Relaxed structures: MgAgCl3

Biaxial strain was applied to MgAgCl3 in the (11-20) plane. Positive strain is tensile. Indices refer to the conventional cell of the ordered crystal (P-31m). The atoms and the rest of the lattice relaxed, so that the only stress is the imposed one.

MgAgCl3 (P-31m), relaxed in r2SCAN (our DFT code):
{"group": "P-31m", "cell": {"a": 6.623, "c": 6.102}, "sites": [["Ag", "2e", 0, 0, 0.2491], ["Cl", "6k", 0, 0.3764, 0.2334], ["Mg", "2c", "1/3", "2/3", 0]]}

MgAgCl3 (P-31m), relaxed in PBEsol (our DFT code):
{"group": "P-31m", "cell": {"a": 6.557, "c": 6.052}, "sites": [["Ag", "2e", 0, 0, 0.2457], ["Cl", "6k", 0, 0.3745, 0.2358], ["Mg", "2c", "1/3", "2/3", 0]]}

MgAgCl3 (P-31m), relaxed in LDA (SIESTA):
{"group": "P-31m", "cell": {"a": 6.472, "c": 5.693}, "sites": [["Ag", "2e", 0, 0, 0.2477], ["Cl", "6k", 0, 0.377, 0.2523], ["Mg", "2c", "1/3", "2/3", 0]]}

MgAgCl3 (P-31m), -1.2% biaxial strain in the (11-20) plane, relaxed in r2SCAN (our DFT code):
{"group": "C2/m", "cell": {"a": 6.683, "b": 11.332, "c": 6.03, "beta": 90.4}, "sites": [["Ag", "4i", 0.0081, 0, 0.2501], ["Cl", "4i", 0.1205, 0.5, 0.7634], ["Cl", "8j", 0.187, 0.1876, 0.7645], ["Mg", "4g", 0, 0.3326, 0]]}

MgAgCl3 (P-31m), -1.2% biaxial strain in the (11-20) plane, relaxed in PBEsol (our DFT code):
{"group": "C2/m", "cell": {"a": 6.613, "b": 11.221, "c": 5.98, "beta": 90.15}, "sites": [["Ag", "4i", 0.0063, 0, 0.2472], ["Cl", "4i", 0.1237, 0.5, 0.7608], ["Cl", "8j", 0.1872, 0.1868, 0.762], ["Mg", "4g", 0, 0.3326, 0]]}

MgAgCl3 (P-31m), -1.2% biaxial strain in the (11-20) plane, relaxed in LDA (SIESTA):
{"group": "C2/m", "cell": {"a": 6.56, "b": 11.075, "c": 5.626, "beta": 90.61}, "sites": [["Ag", "4i", 0.0092, 0, 0.2482], ["Cl", "4i", 0.1206, 0.5, 0.7465], ["Cl", "8j", 0.1871, 0.1874, 0.7464], ["Mg", "4g", 0, 0.3321, 0]]}

MgAgCl3 (P-31m), +1.2% biaxial strain in the (11-20) plane, relaxed in r2SCAN (our DFT code):
{"group": "C2/m", "cell": {"a": 6.568, "b": 11.608, "c": 6.177, "beta": 90.14}, "sites": [["Ag", "4i", 0.0068, 0, 0.2477], ["Cl", "4i", 0.1258, 0.5, 0.2299], ["Cl", "8j", 0.1884, 0.1886, 0.2313], ["Mg", "4g", 0, 0.3339, 0]]}

MgAgCl3 (P-31m), +1.2% biaxial strain in the (11-20) plane, relaxed in PBEsol (our DFT code):
{"group": "C2/m", "cell": {"a": 6.505, "b": 11.493, "c": 6.125, "beta": 90.0}, "sites": [["Ag", "4i", 0.0055, 0, 0.7564], ["Cl", "4i", 0.1268, 0.5, 0.7677], ["Cl", "8j", 0.1867, 0.1875, 0.7666], ["Mg", "4g", 0, 0.334, 0]]}

MgAgCl3 (P-31m), +1.2% biaxial strain in the (11-20) plane, relaxed in LDA (SIESTA):
{"group": "C2/m", "cell": {"a": 6.394, "b": 11.344, "c": 5.763, "beta": 90.52}, "sites": [["Ag", "4i", 0.008, 0, 0.2472], ["Cl", "4i", 0.1249, 0.5, 0.2508], ["Cl", "8j", 0.1895, 0.1891, 0.2507], ["Mg", "4g", 0, 0.3343, 0]]}

MgAgCl3 (P-31m), +2.4% biaxial strain in the (11-20) plane, relaxed in r2SCAN (our DFT code):
{"group": "C2/m", "cell": {"a": 6.519, "b": 11.745, "c": 6.25, "beta": 90.57}, "sites": [["Ag", "4i", 0.0143, 0, 0.246], ["Cl", "4i", 0.1287, 0.5, 0.2268], ["Cl", "8j", 0.1895, 0.1887, 0.2289], ["Mg", "4g", 0, 0.3345, 0]]}

MgAgCl3 (P-31m), +2.4% biaxial strain in the (11-20) plane, relaxed in PBEsol (our DFT code):
{"group": "C2/m", "cell": {"a": 6.46, "b": 11.63, "c": 6.198, "beta": 90.13}, "sites": [["Ag", "4i", 0.0112, 0, 0.2394], ["Cl", "4i", 0.1284, 0.5, 0.2288], ["Cl", "8j", 0.1865, 0.1876, 0.2307], ["Mg", "4g", 0, 0.3347, 0]]}

MgAgCl3 (P-31m), +2.4% biaxial strain in the (11-20) plane, other dimensions held, relaxed in r2SCAN (our DFT code):
{"group": "C2/m", "cell": {"a": 6.622, "b": 11.745, "c": 6.25, "beta": 90.0}, "sites": [["Ag", "4i", 0.0077, 0, 0.2441], ["Cl", "4i", 0.128, 0.5, 0.2248], ["Cl", "8j", 0.1873, 0.1877, 0.2269], ["Mg", "4g", 0, 0.334, 0]]}

MgAgCl3 (P-31m), +2.4% biaxial strain in the (11-20) plane, other dimensions held, relaxed in PBEsol (our DFT code):
{"group": "C2/m", "cell": {"a": 6.557, "b": 11.63, "c": 6.198, "beta": 90.0}, "sites": [["Ag", "4i", 0.0068, 0, 0.2388], ["Cl", "4i", 0.1293, 0.5, 0.2271], ["Cl", "8j", 0.1859, 0.1865, 0.2286], ["Mg", "4g", 0, 0.3341, 0]]}

MgAgCl3 (P-31m), +2.4% biaxial strain in the (11-20) plane, other dimensions held, relaxed in LDA (SIESTA):
{"group": "C2/m", "cell": {"a": 6.472, "b": 11.479, "c": 5.831, "beta": 90.0}, "sites": [["Ag", "4i", 0.0069, 0, 0.2463], ["Cl", "4i", 0.1264, 0.5, 0.2449], ["Cl", "8j", 0.187, 0.1881, 0.2465], ["Mg", "4g", 0, 0.3342, 0]]}
